Crystal record: BeZnTe2 (Pna21)

The starting structure is a calculated one from the Alexandria database (agm003048518).

How was it computed?
Our DFT code relaxed the cell in HSE06, with our DFT code's soft PAW datasets, plane waves to 420 eV, Gaussian smearing of 0.02 eV. That geometry also served for PBEsol+U (VASP; U = 7.5 eV on Zn d). A copy was also relaxed with r2SCAN (our DFT code).

Computing times, on virtual CPUs of a shared AMD EPYC server
Method | k-points | One run
HSE06 (our DFT code) | 4×3×4 | 2.5 min on 4 CPUs
HSE06 (VASP) | 3×2×3 | not given
r2SCAN (our DFT code) | 4×3×4 | 2.2 min on 1 CPU
PBEsol+U (VASP) | 4×3×4 | not given
rSCAN (VASP) | 4×3×4 | not given
HLE17 (VASP) | 4×3×4 | not given
HSE12 (our DFT code) | 3×2×3 | 2.6 min on 2 CPUs
One run is the wall time to compute the 16-atom cell from scratch, at fixed geometry with those k-points, plus any analysis of its bands, orbitals and charges, which differs between methods. Semilocal runs correct the energies, forces and stresses of HSE06 (VASP) and HSE12 (our DFT code) for a coarse k-mesh, and a single run's time leaves them out.

Spin-orbit coupling is left out of the properties listed below, though the crystal holds Te.

What does the calculation predict?
Method | Band gap (eV) | Formation energy (eV/atom) | Volume per atom (Å³) | Harmonic-mean hole mass (m_e)
HSE06 | 2.74 | −0.545 | 25.43 | n/a
r2SCAN | 2.36 | −0.504 | 25.43 | 0.34
PBEsol+U | 2.00 | n/a | n/a | n/a

In HSE06 the gap is direct; the valence edge is mainly Te p. The machine-learned potential MACE-MPA-0+D3(BJ) disagrees on the formation energy, giving −0.336 eV/atom. PBEsol in our DFT code disagrees on the formation energy, giving −0.367 eV/atom.

What is known of its stability?
At 0 K, PBEsol in our DFT code finds no imaginary vibration at the zone centre.

Where are the atoms?
data_BeZnTe2
_symmetry_space_group_name_H-M 'Pna21'
_symmetry_Int_Tables_number 33
_cell_length_a 7.161
_cell_length_b 8.316
_cell_length_c 6.834
_cell_angle_alpha 90
_cell_angle_beta 90
_cell_angle_gamma 90
loop_
_atom_site_label
_atom_site_fract_x
_atom_site_fract_y
_atom_site_fract_z
Be1 0.078 0.6258 0.0019
Zn1 0.0867 0.124 0.0004
Te1 0.4304 0.1117 0.1427
Te2 0.0969 0.1382 0.6125

Be has 4 Te at 2.44 to 2.46 Å; Zn has 4 Te at 2.65 to 2.66 Å.